Relaxed structures: TaNb2P3

One point defect at a time was put into TaNb2P3: Nb vacancy (site 4 of 4); Nb-on-Ta antisite (site 2 of 2). The perfect cell has 48 atoms. Its lattice was held, and the atoms relaxed.

TaNb2P3 (Cm), relaxed in r2SCAN:
{"group": "Cm", "cell": {"a": 34.529, "b": 3.332, "c": 3.332, "beta": 95.54}, "sites": [["Nb", "2a", 0.1663, 0, 0.1664], ["Nb", "2a", 0.25, 0.5, 0.2498], ["Nb", "2a", 0.3336, 0.5, 0.8337], ["Nb", "2a", 0.417, 0, 0.9169], ["P", "2a", 0.0276, 0, 0.0275], ["P", "2a", 0.1106, 0.5, 0.1105], ["P", "2a", 0.1942, 0.5, 0.6942], ["P", "2a", 0.2778, 0, 0.7777], ["P", "2a", 0.3613, 0, 0.3612], ["P", "2a", 0.4447, 0.5, 0.4446], ["Ta", "2a", 0, 0.5, 0.5001], ["Ta", "2a", 0.0829, 0, 0.5828]]}

TaNb2P3 (started in Cm), relaxed in PBEsol (doubtful: it relaxed to a cell whose proportions differ from the given one's by over 8%):
{"group": "Imm2", "cell": {"a": 3.315, "b": 3.315, "c": 33.913}, "sites": [["Nb", "2a", 0, 0, 0.1664], ["Nb", "2a", 0, 0, 0.8334], ["Nb", "2b", 0, 0.5, 0.0831], ["Nb", "2b", 0, 0.5, 0.7499], ["P", "2a", 0, 0, 0.3058], ["P", "2a", 0, 0, 0.639], ["P", "2a", 0, 0, 0.9726], ["P", "2b", 0, 0.5, 0.2223], ["P", "2b", 0, 0.5, 0.5558], ["P", "2b", 0, 0.5, 0.8892], ["Ta", "2a", 0, 0, 0.5001], ["Ta", "2b", 0, 0.5, 0.4169]]}

TaNb2P3 (Cm), relaxed in r2SCAN+D3(BJ):
{"group": "Cm", "cell": {"a": 34.313, "b": 3.318, "c": 3.317, "beta": 95.55}, "sites": [["Nb", "2a", 0.1664, 0, 0.1664], ["Nb", "2a", 0.25, 0.5, 0.2499], ["Nb", "2a", 0.3336, 0.5, 0.8336], ["Nb", "2a", 0.4169, 0, 0.9168], ["P", "2a", 0.0276, 0, 0.0275], ["P", "2a", 0.1107, 0.5, 0.1106], ["P", "2a", 0.1942, 0.5, 0.6942], ["P", "2a", 0.2777, 0, 0.7776], ["P", "2a", 0.3612, 0, 0.3611], ["P", "2a", 0.4446, 0.5, 0.4445], ["Ta", "2a", 0, 0.5, 0.5001], ["Ta", "2a", 0.083, 0, 0.5829]]}

A neutral Nb vacancy (site 4 of 4) in TaNb2P3 (Cm), 48-atom cell, relaxed in r2SCAN:
47
Lattice="0 6.6639 0 6.6634 -3.3319 0 -1.6659 -1.666 -17.1838" pbc="T T T"
Ta 3.326 -3.332 -17.173
Ta 0.006 0 -17.172
Ta 3.314 0 -17.169
Ta 0.018 3.332 -17.169
P -0.027 -1.674 -15.283
P 3.362 -1.657 -15.283
P -0.028 1.674 -15.282
P 3.36 1.658 -15.283
Nb 4.997 -3.332 -14.36
Nb 1.633 0 -14.355
Nb 1.7 3.332 -14.356
P 3.306 0 -12.484
P 0.025 3.332 -12.484
P 3.363 -3.332 -12.419
P -0.031 0 -12.418
Nb 1.666 -1.666 -11.46
Nb 4.998 -1.646 -11.461
Nb 4.998 1.646 -11.461
Nb 1.665 1.666 -11.46
P 4.997 -3.332 -9.558
P 1.675 0 -9.55
P 4.997 0 -9.545
P 1.657 3.332 -9.55
Nb 3.334 -1.671 -8.588
Nb -0.003 1.661 -8.587
Nb 3.334 1.671 -8.588
Nb -0.003 5.003 -8.588
P 1.665 -1.666 -6.669
P 4.997 -1.666 -6.666
P 1.665 1.666 -6.668
P 4.998 1.666 -6.667
Nb 0 0 -5.704
Nb 3.331 0 -5.705
Nb 0 3.332 -5.704
Nb 3.331 3.332 -5.705
P 3.329 -1.666 -3.791
P 0 1.666 -3.786
P 3.334 1.666 -3.791
P 0 4.998 -3.789
Ta 1.667 -0.002 -2.833
Ta 4.996 0.002 -2.834
Ta 1.667 3.334 -2.833
Ta 4.997 3.33 -2.834
P 0 -0.022 -0.929
P 3.332 0 -0.938
P 3.332 3.332 -0.938
P 0 3.354 -0.93

A neutral Nb vacancy (site 4 of 4) in TaNb2P3 (Cm), 48-atom cell, relaxed in PBEsol (doubtful: it relaxed to a cell whose proportions differ from the given one's by over 8%):
47
Lattice="0 6.6305 0 6.6291 -3.3153 0 -1.6573 -1.6576 -16.9567" pbc="T T T"
Ta 3.315 -3.315 -16.935
Ta 0 0 -16.935
Ta 3.305 0 -16.942
Ta 0.01 3.315 -16.942
P -0.042 -1.687 -15.051
P 3.36 -1.627 -15.051
P 3.357 1.628 -15.051
P -0.043 1.687 -15.051
Nb 4.972 -3.316 -14.156
Nb 1.61 0 -14.164
Nb 1.706 3.316 -14.165
P 3.301 0 -12.339
P 0.013 3.315 -12.34
P 3.343 -3.315 -12.243
P -0.028 0 -12.243
Nb 1.657 -1.658 -11.322
Nb 4.972 -1.635 -11.32
Nb 4.973 1.634 -11.319
Nb 1.657 1.658 -11.321
P 4.972 -3.315 -9.436
P 1.669 0 -9.429
P 4.971 0 -9.419
P 1.645 3.315 -9.429
Nb 3.316 -1.664 -8.484
Nb -0.002 1.651 -8.483
Nb 3.316 1.664 -8.484
Nb -0.002 4.979 -8.484
P 1.657 -1.658 -6.583
P 4.972 -1.658 -6.582
P 1.657 1.658 -6.582
P 4.972 1.657 -6.582
Nb 0 0 -5.637
Nb 3.314 0 -5.638
Nb 0 3.315 -5.637
Nb 3.314 3.315 -5.638
P 3.311 -1.658 -3.744
P 0 1.658 -3.741
P 3.317 1.658 -3.744
P 0 4.973 -3.742
Ta 1.659 -0.001 -2.8
Ta 4.97 0.001 -2.801
Ta 1.659 3.317 -2.8
Ta 4.97 3.314 -2.801
P 0 -0.019 -0.911
P 3.315 0 -0.913
P 0 3.334 -0.912
P 3.315 3.315 -0.913

A neutral Nb vacancy (site 4 of 4) in TaNb2P3 (Cm), 48-atom cell, relaxed in r2SCAN+D3(BJ):
47
Lattice="0 6.6353 0 6.6348 -3.3176 0 -1.6587 -1.6588 -17.0761" pbc="T T T"
Ta 3.313 -3.318 -17.06
Ta 0.004 0 -17.06
Ta 3.302 0 -17.059
Ta 0.015 3.318 -17.059
P -0.035 -1.675 -15.176
P 3.355 -1.641 -15.177
P 3.353 1.642 -15.176
P -0.036 1.675 -15.176
Nb 4.976 -3.318 -14.264
Nb 1.622 0 -14.264
Nb 1.697 3.318 -14.265
P 3.298 0 -12.414
P 0.019 3.317 -12.415
P 3.347 -3.318 -12.338
P -0.03 0 -12.338
Nb 1.659 -1.659 -11.394
Nb 4.976 -1.637 -11.394
Nb 4.977 1.636 -11.394
Nb 1.658 1.659 -11.393
P 4.976 -3.317 -9.5
P 1.668 0 -9.492
P 4.975 0 -9.486
P 1.649 3.318 -9.492
Nb 3.32 -1.664 -8.537
Nb -0.003 1.654 -8.536
Nb 3.32 1.664 -8.537
Nb -0.003 4.982 -8.537
P 1.658 -1.659 -6.629
P 4.976 -1.659 -6.626
P 1.658 1.659 -6.628
P 4.976 1.659 -6.627
Nb 0 0 -5.671
Nb 3.317 0 -5.672
Nb 0 3.317 -5.671
Nb 3.317 3.317 -5.672
P 3.315 -1.659 -3.768
P 0 1.659 -3.764
P 3.32 1.659 -3.768
P 0 4.976 -3.766
Ta 1.66 -0.002 -2.816
Ta 4.975 0.002 -2.817
Ta 1.66 3.319 -2.816
Ta 4.975 3.316 -2.817
P 0 -0.021 -0.921
P 3.317 0 -0.928
P 0 3.338 -0.922
P 3.317 3.318 -0.928

A neutral Nb-on-Ta antisite (site 2 of 2) in TaNb2P3 (Cm), 48-atom cell, relaxed in r2SCAN:
48
Lattice="0 6.6639 0 6.6634 -3.3319 0 -1.6659 -1.666 -17.1838" pbc="T T T"
P 0 -1.663 -15.275
P 3.331 -1.666 -15.281
P 0 1.663 -15.275
P 3.331 1.666 -15.281
Nb 4.997 -3.332 -14.327
Nb 1.666 0 -14.328
Nb 4.999 0 -14.327
Nb 1.664 3.332 -14.327
P 3.331 -3.332 -12.412
P 0 0 -12.412
P 3.332 0 -12.412
P 0 3.332 -12.412
Nb 1.666 -1.666 -11.461
Nb 4.998 -1.666 -11.461
Nb 1.667 1.666 -11.461
Nb 4.998 1.666 -11.461
P 4.997 -3.332 -9.543
P 1.666 0 -9.543
P 4.997 0 -9.543
P 1.666 3.332 -9.543
Nb 3.331 -1.666 -8.588
Nb 0 1.666 -8.588
Nb 3.331 1.666 -8.588
Nb 0 4.998 -8.588
P 1.666 -1.666 -6.673
P 4.998 -1.666 -6.673
P 1.666 1.666 -6.673
P 4.997 1.666 -6.673
Nb 0.001 -0.001 -5.715
Nb 3.332 -0.001 -5.715
Nb 0.001 3.332 -5.715
Nb 3.332 3.332 -5.715
P 3.33 -1.666 -3.8
P -0.001 1.666 -3.802
P 3.332 1.666 -3.802
P 0.001 4.998 -3.8
Ta 4.997 0 -2.85
Ta 4.997 3.332 -2.851
Ta 1.666 0.004 -2.849
Ta 1.666 3.328 -2.849
P -0.002 0.001 -0.948
P 3.333 0.001 -0.948
P -0.002 3.331 -0.948
P 3.333 3.331 -0.948
Ta 5.001 -1.666 -0.002
Ta 1.666 1.666 -0.001
Ta 4.995 1.666 -0.002
Nb 1.666 4.998 0.002

A neutral Nb-on-Ta antisite (site 2 of 2) in TaNb2P3 (Cm), 48-atom cell, relaxed in PBEsol (doubtful: it relaxed to a cell whose proportions differ from the given one's by over 8%):
48
Lattice="0 6.6305 0 6.6291 -3.3153 0 -1.6573 -1.6576 -16.9567" pbc="T T T"
Nb 0 3.315 -16.952
P 0 -1.656 -15.063
P 3.314 -1.657 -15.067
P 0 1.656 -15.063
P 3.314 1.658 -15.067
Nb 4.972 -3.315 -14.137
Nb 1.658 0 -14.137
Nb 4.974 0 -14.137
Nb 1.656 3.315 -14.137
P 3.315 -3.315 -12.241
P 0 0 -12.241
P 3.315 0 -12.241
P 0 3.315 -12.241
Nb 1.657 -1.658 -11.312
Nb 4.972 -1.658 -11.312
Nb 1.658 1.658 -11.312
Nb 4.972 1.657 -11.312
P 4.972 -3.315 -9.415
P 1.657 0 -9.415
P 4.971 0 -9.415
P 1.657 3.315 -9.415
Nb 3.315 -1.658 -8.482
Nb 0 1.658 -8.482
Nb 3.314 1.658 -8.481
Nb 0 4.973 -8.482
P 1.657 -1.658 -6.586
P 4.972 -1.658 -6.586
P 1.657 1.658 -6.586
P 4.972 1.658 -6.586
Nb 0 -0.001 -5.649
Nb 3.314 -0.001 -5.649
Nb 0 3.316 -5.649
Nb 3.315 3.316 -5.649
P 3.313 -1.658 -3.755
P -0.001 1.658 -3.757
P 3.315 1.658 -3.757
P 0.001 4.973 -3.755
Ta 1.657 0.003 -2.817
Ta 4.972 0 -2.818
Ta 1.657 3.312 -2.817
Ta 4.972 3.315 -2.818
P 0 -0.001 -0.93
P 3.315 -0.001 -0.93
P 0 3.316 -0.93
P 3.315 3.316 -0.93
Ta 4.976 -1.658 0.001
Ta 1.657 1.657 0.001
Ta 4.968 1.658 0.001

A neutral Nb-on-Ta antisite (site 2 of 2) in TaNb2P3 (Cm), 48-atom cell, relaxed in r2SCAN+D3(BJ):
48
Lattice="0 6.6353 0 6.6348 -3.3176 0 -1.6587 -1.6588 -17.0761" pbc="T T T"
Nb 0 3.317 -17.074
P 0 -1.656 -15.177
P 3.317 -1.659 -15.183
P 0 1.656 -15.177
P 3.317 1.659 -15.183
Nb 4.975 -3.318 -14.237
Nb 1.659 0 -14.237
Nb 4.978 0 -14.237
Nb 1.657 3.318 -14.237
P 3.317 -3.318 -12.333
P 0 0 -12.332
P 3.318 0 -12.333
P 0 3.318 -12.332
Nb 1.659 -1.659 -11.389
Nb 4.976 -1.659 -11.389
Nb 1.659 1.659 -11.389
Nb 4.976 1.659 -11.389
P 4.976 -3.318 -9.483
P 1.658 0 -9.483
P 4.976 0 -9.483
P 1.659 3.318 -9.483
Nb 3.317 -1.659 -8.536
Nb 0 1.659 -8.536
Nb 3.317 1.659 -8.536
Nb 0 4.977 -8.536
P 1.659 -1.659 -6.632
P 4.976 -1.659 -6.632
P 1.659 1.659 -6.631
P 4.976 1.659 -6.632
Nb 0 -0.001 -5.682
Nb 3.318 -0.001 -5.682
Nb 0 3.318 -5.682
Nb 3.318 3.318 -5.682
P 3.316 -1.659 -3.777
P -0.001 1.659 -3.78
P 3.318 1.659 -3.78
P 0.001 4.977 -3.777
Ta 1.659 0.004 -2.833
Ta 4.976 0 -2.834
Ta 1.659 3.314 -2.833
Ta 4.976 3.318 -2.834
P -0.001 0 -0.941
P 3.319 0 -0.941
P -0.001 3.317 -0.941
P 3.319 3.317 -0.941
Ta 4.98 -1.659 -0.002
Ta 1.659 1.659 -0.001
Ta 4.973 1.659 -0.002
